Relaxed structures: CSe2

In CSe2, every Se atom was replaced by S or Te. Each began in the structure of CSe2, and the atoms and the lattice relaxed within its symmetry.

CS2 (Pa-3), relaxed in r2SCAN+rVV10 (our DFT code):
{"group": "Pa-3", "cell": {"a": 6.782}, "sites": [["C", "4a", 0, 0, 0], ["S", "8c", 0.1321, 0.1321, 0.1321]]}

CS2 (Pa-3), relaxed in rVV10 (our DFT code):
{"group": "Pa-3", "cell": {"a": 6.746}, "sites": [["C", "4a", 0, 0, 0], ["S", "8c", 0.1338, 0.1338, 0.1338]]}

CS2 (Pa-3), relaxed in LDA (VASP):
{"group": "Pa-3", "cell": {"a": 6.482}, "sites": [["C", "4a", 0, 0, 0], ["S", "8c", 0.1379, 0.1379, 0.1379]]}

CTe2 (Pa-3), relaxed in r2SCAN+rVV10 (our DFT code):
{"group": "Pa-3", "cell": {"a": 7.508}, "sites": [["C", "4a", 0, 0, 0], ["Te", "8c", 0.1465, 0.1465, 0.1465]]}

CTe2 (Pa-3), relaxed in rVV10 (our DFT code):
{"group": "Pa-3", "cell": {"a": 7.472}, "sites": [["C", "4a", 0, 0, 0], ["Te", "8c", 0.1492, 0.1492, 0.1492]]}
